Ge8H26Al2N4 (P-1)

Ge8H26Al2N4 was modelled from C8H26Ga2N4 (P-1) by replacing Ga by Al, then replacing C by Ge.

We optimised the atoms and lattice with plane-wave r2SCAN+rVV10 in our DFT code, keeping the symmetry. We then ran the hybrid HSE06 (VASP) on the result.

Computing times, on virtual CPUs of a shared Intel Xeon server
Method | k-points | One run
r2SCAN+rVV10 (our DFT code) | 3×3×2 | 87 s on 2 CPUs
r2SCAN+rVV10 (VASP) | 3×3×2 | not given
mBEEF (VASP) | 3×3×2 | not given
rSCAN (VASP) | 3×3×2 | not given
DD-PBE0 (VASP) | 2×2×1 | not given
HSE06 (VASP) | 2×2×2 | not given
One run is the wall time to compute the 40-atom cell from scratch, at fixed geometry with those k-points, plus any analysis of its bands, orbitals and charges, which differs between methods. One run of DD-PBE0 (VASP) leaves out the run for its permittivity. Semilocal runs correct the energies, forces and stresses of HSE06 (VASP) for a coarse k-mesh, and a single run's time leaves them out.

An atom moved by 1.5 Å as the cell relaxed, so its bonds may not be those that it was built with. The cell's proportions changed by 27% as it relaxed. The HSE06 k-mesh is coarse, which can put its gap about 0.05 eV off.

Triclinic, P-1 (No. 2), with a = 7.187 Å, b = 7.355 Å, c = 9.894 Å, α = 108.5°, β = 91.9°, γ = 95.0°
H 2i (0.532, 0.612, 0.160), 2i (0.639, 0.253, 0.216), 2i (0.177, 0.037, 0.473), 2i (0.138, 0.016, 0.215), 2i (0.220, 0.381, 0.380), 2i (0.548, 0.004, 0.676), 2i (0.546, 0.329, 0.519), 2i (0.227, 0.381, 0.649), 2i (0.214, 0.295, 0.089), 2i (0.176, 0.157, 0.794), 2i (0.125, 0.687, 0.550), 2i (0.874, 0.070, 0.058), 2i (0.421, 0.854, 0.049)
Ge 2i (0.760, 0.057, 0.678), 2i (0.260, 0.353, 0.793), 2i (0.249, 0.600, 0.428), 2i (0.730, 0.212, 0.073)
N 2i (0.188, 0.681, 0.275), 2i (0.854, 0.449, 0.071)
Al 2i (0.125, 0.492, 0.106)

Method | Band gap (eV) | Formation energy (eV/atom) | Volume per atom (Å³)
r2SCAN+rVV10 | 3.71 | −0.021 | 12.33
HSE06 | 4.66 | n/a | n/a

In r2SCAN+rVV10 the gap is indirect; the valence edge is mainly N p and H s. The hybrid DD-PBE0 in the program VASP disagrees on the band gap, giving 6.11 eV.

At 0 K, rVV10 in our DFT code finds no imaginary vibration at the zone centre.